Relaxed structures: GeSi4C4Sn

The amount of B in GeSi4C4Sn was varied, by putting it in place of one C atom (site 3 of 4) in cells of 30 and 10 atoms. In each cell the atoms and the lattice relaxed.

GeSi4C4Sn (R3m), relaxed in r2SCAN (VASP):
{"group": "R3m", "cell": {"a": 3.281, "c": 42.192}, "sites": [["C", "3a", 0, 0, 0.0013], ["C", "3a", 0, 0, 0.192], ["C", "3a", 0, 0, 0.4081], ["C", "3a", 0, 0, 0.7997], ["Ge", "3a", 0, 0, 0.5949], ["Si", "3a", 0, 0, 0.1467], ["Si", "3a", 0, 0, 0.5383], ["Si", "3a", 0, 0, 0.7549], ["Si", "3a", 0, 0, 0.9581], ["Sn", "3a", 0, 0, 0.356]]}

GeSi4C4Sn (R3m), relaxed in PBEsol (VASP):
{"group": "R3m", "cell": {"a": 3.262, "c": 42.38}, "sites": [["C", "3a", 0, 0, 0.0017], ["C", "3a", 0, 0, 0.1917], ["C", "3a", 0, 0, 0.4082], ["C", "3a", 0, 0, 0.7997], ["Ge", "3a", 0, 0, 0.5943], ["Si", "3a", 0, 0, 0.1465], ["Si", "3a", 0, 0, 0.5377], ["Si", "3a", 0, 0, 0.755], ["Si", "3a", 0, 0, 0.9587], ["Sn", "3a", 0, 0, 0.3566]]}

B substituting for C (site 3 of 4) in GeSi4C4Sn (R3m), 8.33% B, relaxed in r2SCAN (VASP):
30
Lattice="-4.9678 -2.8681 -0.0004 4.9677 -2.868 0.0002 1.6568 0.9566 14.0631" pbc="T T T"
C -1.661 -2.864 0.039
C 1.656 -2.874 0.04
C 0.006 0.004 0.057
Sn -0.006 -3.817 0.934
Sn -1.651 -0.953 0.934
Sn 1.659 -0.965 0.934
C -0.015 -3.814 3.112
C 1.657 -0.974 3.112
C -1.641 -0.947 3.112
Si -3.311 -1.912 3.703
Si 0 -1.912 3.723
Si 3.312 -1.912 3.723
B -3.312 -1.912 5.642
C 0 -1.912 5.621
C 3.312 -1.912 5.621
Si -1.627 -2.885 6.183
Si 1.656 -2.835 6.183
Si -0.028 -0.016 6.184
C -1.634 -2.881 8.139
C 1.656 -2.843 8.139
C -0.022 -0.012 8.14
Si 0.005 -3.827 8.663
Si -1.661 -0.959 8.66
Si 1.656 -0.95 8.663
Ge 0.01 -3.829 11.066
Ge -1.666 -0.962 11.057
Ge 1.657 -0.945 11.067
Si -3.307 -1.91 12.298
Si -0.003 -1.909 12.275
Si 3.313 -1.916 12.276

B substituting for C (site 3 of 4) in GeSi4C4Sn (R3m), 8.33% B, relaxed in PBEsol (VASP):
30
Lattice="-4.931 -2.8469 -0.0014 4.931 -2.847 0.0007 1.6465 0.9506 14.1448" pbc="T T T"
C 1.645 -2.853 0.059
C -1.648 -2.843 0.058
C 0.007 0.004 0.079
Sn -0.006 -3.788 0.972
Sn 1.648 -0.958 0.973
Sn -1.639 -0.946 0.972
C -0.011 -3.786 3.143
C 1.646 -0.964 3.144
C -1.63 -0.941 3.143
Si -3.286 -1.897 3.73
Si 0.001 -1.897 3.75
Si 3.289 -1.897 3.751
B -3.287 -1.898 5.673
C 0.001 -1.897 5.651
C 3.288 -1.898 5.652
Si -1.612 -2.865 6.206
Si 1.644 -2.81 6.207
Si -0.03 -0.018 6.207
C -1.622 -2.859 8.168
C 1.644 -2.822 8.169
C -0.021 -0.012 8.17
Si 0.008 -3.8 8.674
Si -1.651 -0.953 8.669
Si 1.644 -0.94 8.674
Ge 0.014 -3.801 11.094
Ge -1.653 -0.954 11.083
Ge 1.647 -0.935 11.095
Si -3.28 -1.894 12.404
Si -0.002 -1.893 12.38
Si 3.29 -1.902 12.38

B substituting for C (site 3 of 4) in GeSi4C4Sn (R3m), 25% B, relaxed in r2SCAN (VASP):
10
Lattice="3.327 0 0 -1.6635 -2.8813 0 0 1.9209 -14.3257" pbc="T T T"
C 1.664 -0.96 -14.302
Sn 1.664 0.96 -13.396
C 1.664 0.96 -11.232
Si 0 0 -10.605
B 0 0 -8.611
Si 1.664 -0.96 -7.947
C 1.664 -0.96 -5.966
Si 0 -1.921 -5.478
Ge 0 -1.921 -3.046
Si 0 0 -1.789

B substituting for C (site 3 of 4) in GeSi4C4Sn (R3m), 25% B, relaxed in PBEsol (VASP):
10
Lattice="3.3153 0 0 -1.6577 -2.8711 0 0 1.9141 -14.3344" pbc="T T T"
C 1.658 -0.957 -14.296
Sn 1.658 0.957 -13.39
C 1.658 0.957 -11.232
Si 0 0 -10.608
B 0 0 -8.614
Si 1.658 -0.957 -7.961
C 1.658 -0.957 -5.977
Si 0 -1.914 -5.502
Ge 0 -1.914 -3.064
Si 0 0 -1.779
